Relaxed structures: In8P3Sb5

In In8P3Sb5, a fraction x of the P atoms was replaced by As. Every composition used one cell of 16 atoms with 3 of these sites, and the atoms and the lattice relaxed.

In8P3Sb5 (Cm), relaxed in r2SCAN (VASP):
{"group": "Cm", "cell": {"a": 14.822, "b": 4.463, "c": 15.461, "beta": 100.09}, "sites": [["In", "2a", 0.0097, 0, 0.4916], ["In", "2a", 0.0114, 0.5, 0.2454], ["In", "2a", 0.0154, 0, 0.9985], ["In", "2a", 0.2395, 0, 0.3631], ["In", "2a", 0.2396, 0.5, 0.6022], ["In", "2a", 0.2428, 0.5, 0.1228], ["In", "2a", 0.2455, 0, 0.8832], ["In", "2a", 0.4942, 0, 0.7436], ["P", "2a", 0.1853, 0, 0.5159], ["P", "2a", 0.1877, 0.5, 0.2753], ["P", "2a", 0.1908, 0, 0.035], ["Sb", "2a", 0.1865, 0.5, 0.7743], ["Sb", "2a", 0.4323, 0.5, 0.6435], ["Sb", "2a", 0.435, 0, 0.3976], ["Sb", "2a", 0.4381, 0.5, 0.1505], ["Sb", "2a", 0.439, 0, 0.9058]]}

In8P3Sb5 (Cm), relaxed in PBEsol (VASP):
{"group": "Cm", "cell": {"a": 14.742, "b": 4.44, "c": 15.375, "beta": 100.11}, "sites": [["In", "2a", 0.0099, 0, 0.4916], ["In", "2a", 0.0115, 0.5, 0.2454], ["In", "2a", 0.0156, 0, 0.9986], ["In", "2a", 0.2393, 0, 0.3629], ["In", "2a", 0.2396, 0.5, 0.6019], ["In", "2a", 0.2426, 0.5, 0.1228], ["In", "2a", 0.2454, 0, 0.8832], ["In", "2a", 0.4942, 0, 0.7438], ["P", "2a", 0.1856, 0, 0.5159], ["P", "2a", 0.1878, 0.5, 0.2754], ["P", "2a", 0.191, 0, 0.0352], ["Sb", "2a", 0.1867, 0.5, 0.7741], ["Sb", "2a", 0.4324, 0.5, 0.6435], ["Sb", "2a", 0.4347, 0, 0.3976], ["Sb", "2a", 0.4378, 0.5, 0.1505], ["Sb", "2a", 0.4388, 0, 0.9059]]}

In8P3Sb5 (Cm), relaxed in N12 (VASP):
{"group": "Cm", "cell": {"a": 14.728, "b": 4.431, "c": 15.358, "beta": 100.08}, "sites": [["In", "2a", 0.01, 0, 0.4914], ["In", "2a", 0.0123, 0.5, 0.2453], ["In", "2a", 0.0158, 0, 0.999], ["In", "2a", 0.2393, 0, 0.3629], ["In", "2a", 0.2394, 0.5, 0.6011], ["In", "2a", 0.2423, 0.5, 0.123], ["In", "2a", 0.2453, 0, 0.8841], ["In", "2a", 0.4938, 0, 0.7437], ["P", "2a", 0.1852, 0, 0.5153], ["P", "2a", 0.188, 0.5, 0.2754], ["P", "2a", 0.1907, 0, 0.0356], ["Sb", "2a", 0.1864, 0.5, 0.7743], ["Sb", "2a", 0.4322, 0.5, 0.6432], ["Sb", "2a", 0.4351, 0, 0.3973], ["Sb", "2a", 0.438, 0.5, 0.1507], ["Sb", "2a", 0.439, 0, 0.906]]}

In8AsP2Sb5 (Cm), relaxed in PBEsol (VASP):
{"group": "Cm", "cell": {"a": 14.798, "b": 4.461, "c": 15.444, "beta": 100.12}, "sites": [["As", "2a", 0.1849, 0, 0.5156], ["In", "2a", 0.0042, 0, 0.4911], ["In", "2a", 0.0112, 0.5, 0.2441], ["In", "2a", 0.016, 0, 0.9987], ["In", "2a", 0.2395, 0, 0.3579], ["In", "2a", 0.2413, 0.5, 0.607], ["In", "2a", 0.2426, 0.5, 0.1213], ["In", "2a", 0.2467, 0, 0.8849], ["In", "2a", 0.496, 0, 0.745], ["P", "2a", 0.187, 0.5, 0.2724], ["P", "2a", 0.1912, 0, 0.0352], ["Sb", "2a", 0.1879, 0.5, 0.7774], ["Sb", "2a", 0.4334, 0.5, 0.6459], ["Sb", "2a", 0.4336, 0, 0.3956], ["Sb", "2a", 0.4376, 0.5, 0.1499], ["Sb", "2a", 0.4398, 0, 0.9064]]}

In8AsP2Sb5 (Cm), relaxed in N12 (VASP):
{"group": "Cm", "cell": {"a": 14.79, "b": 4.455, "c": 15.439, "beta": 100.09}, "sites": [["As", "2a", 0.1847, 0, 0.5151], ["In", "2a", 0.0042, 0, 0.4909], ["In", "2a", 0.0112, 0.5, 0.2439], ["In", "2a", 0.0161, 0, 0.9991], ["In", "2a", 0.2392, 0, 0.3571], ["In", "2a", 0.2416, 0.5, 0.6068], ["In", "2a", 0.242, 0.5, 0.1213], ["In", "2a", 0.247, 0, 0.886], ["In", "2a", 0.4964, 0, 0.7451], ["P", "2a", 0.1865, 0.5, 0.2719], ["P", "2a", 0.1908, 0, 0.0354], ["Sb", "2a", 0.1882, 0.5, 0.778], ["Sb", "2a", 0.4337, 0, 0.3953], ["Sb", "2a", 0.4337, 0.5, 0.6459], ["Sb", "2a", 0.4374, 0.5, 0.1499], ["Sb", "2a", 0.4402, 0, 0.9066]]}

In8As2PSb5 (Cm), relaxed in PBEsol (VASP):
{"group": "Cm", "cell": {"a": 14.858, "b": 4.482, "c": 15.509, "beta": 100.13}, "sites": [["As", "2a", 0.1848, 0, 0.516], ["As", "2a", 0.1908, 0, 0.0347], ["In", "2a", 0.0044, 0, 0.491], ["In", "2a", 0.0105, 0, 0.9982], ["In", "2a", 0.0133, 0.5, 0.2452], ["In", "2a", 0.2407, 0, 0.3601], ["In", "2a", 0.2412, 0.5, 0.606], ["In", "2a", 0.2449, 0.5, 0.1262], ["In", "2a", 0.2467, 0, 0.8797], ["In", "2a", 0.4954, 0, 0.7435], ["P", "2a", 0.1885, 0.5, 0.2757], ["Sb", "2a", 0.1866, 0.5, 0.7744], ["Sb", "2a", 0.4329, 0.5, 0.6451], ["Sb", "2a", 0.4346, 0, 0.3958], ["Sb", "2a", 0.4387, 0, 0.9044], ["Sb", "2a", 0.439, 0.5, 0.1524]]}

In8As2PSb5 (Cm), relaxed in N12 (VASP):
{"group": "Cm", "cell": {"a": 14.858, "b": 4.48, "c": 15.514, "beta": 100.09}, "sites": [["As", "2a", 0.1844, 0, 0.5154], ["As", "2a", 0.1905, 0, 0.0348], ["In", "2a", 0.0043, 0, 0.4909], ["In", "2a", 0.0104, 0, 0.9985], ["In", "2a", 0.0142, 0.5, 0.2455], ["In", "2a", 0.2407, 0, 0.3596], ["In", "2a", 0.2412, 0.5, 0.6055], ["In", "2a", 0.2448, 0.5, 0.1267], ["In", "2a", 0.2467, 0, 0.8797], ["In", "2a", 0.495, 0, 0.7435], ["P", "2a", 0.1887, 0.5, 0.2757], ["Sb", "2a", 0.1862, 0.5, 0.7743], ["Sb", "2a", 0.4328, 0.5, 0.6451], ["Sb", "2a", 0.4348, 0, 0.3957], ["Sb", "2a", 0.4388, 0, 0.9046], ["Sb", "2a", 0.4394, 0.5, 0.1529]]}

In8As3Sb5 (Cm), relaxed in r2SCAN (VASP):
{"group": "Cm", "cell": {"a": 14.994, "b": 4.524, "c": 15.653, "beta": 100.1}, "sites": [["As", "2a", 0.1859, 0, 0.519], ["As", "2a", 0.1877, 0.5, 0.2752], ["As", "2a", 0.1898, 0, 0.0317], ["In", "2a", 0.0063, 0, 0.4923], ["In", "2a", 0.0077, 0.5, 0.2448], ["In", "2a", 0.0103, 0, 0.9969], ["In", "2a", 0.2424, 0.5, 0.6077], ["In", "2a", 0.2427, 0, 0.3649], ["In", "2a", 0.245, 0.5, 0.1212], ["In", "2a", 0.2468, 0, 0.8782], ["In", "2a", 0.4956, 0, 0.7435], ["Sb", "2a", 0.1863, 0.5, 0.7745], ["Sb", "2a", 0.4337, 0.5, 0.6456], ["Sb", "2a", 0.4358, 0, 0.3984], ["Sb", "2a", 0.4381, 0.5, 0.1504], ["Sb", "2a", 0.4385, 0, 0.9039]]}

In8As3Sb5 (Cm), relaxed in PBEsol (VASP):
{"group": "Cm", "cell": {"a": 14.92, "b": 4.504, "c": 15.573, "beta": 100.14}, "sites": [["As", "2a", 0.186, 0, 0.5192], ["As", "2a", 0.1878, 0.5, 0.2753], ["As", "2a", 0.1899, 0, 0.0317], ["In", "2a", 0.0063, 0, 0.4922], ["In", "2a", 0.0077, 0.5, 0.2448], ["In", "2a", 0.0102, 0, 0.9968], ["In", "2a", 0.2424, 0.5, 0.6079], ["In", "2a", 0.2426, 0, 0.365], ["In", "2a", 0.2451, 0.5, 0.1212], ["In", "2a", 0.2468, 0, 0.8781], ["In", "2a", 0.4957, 0, 0.7435], ["Sb", "2a", 0.1865, 0.5, 0.7745], ["Sb", "2a", 0.4337, 0.5, 0.6455], ["Sb", "2a", 0.4357, 0, 0.3984], ["Sb", "2a", 0.438, 0.5, 0.1504], ["Sb", "2a", 0.4384, 0, 0.9038]]}

In8As3Sb5 (Cm), relaxed in N12 (VASP):
{"group": "Cm", "cell": {"a": 14.93, "b": 4.506, "c": 15.587, "beta": 100.11}, "sites": [["As", "2a", 0.1863, 0, 0.5192], ["As", "2a", 0.1876, 0.5, 0.2752], ["As", "2a", 0.1892, 0, 0.0314], ["In", "2a", 0.0068, 0, 0.4922], ["In", "2a", 0.0076, 0.5, 0.2448], ["In", "2a", 0.0097, 0, 0.9969], ["In", "2a", 0.2427, 0, 0.3649], ["In", "2a", 0.2428, 0.5, 0.6079], ["In", "2a", 0.2446, 0.5, 0.1211], ["In", "2a", 0.2469, 0, 0.8783], ["In", "2a", 0.4957, 0, 0.7434], ["Sb", "2a", 0.1864, 0.5, 0.7746], ["Sb", "2a", 0.4341, 0.5, 0.6455], ["Sb", "2a", 0.436, 0, 0.3985], ["Sb", "2a", 0.4378, 0.5, 0.1506], ["Sb", "2a", 0.4385, 0, 0.9037]]}
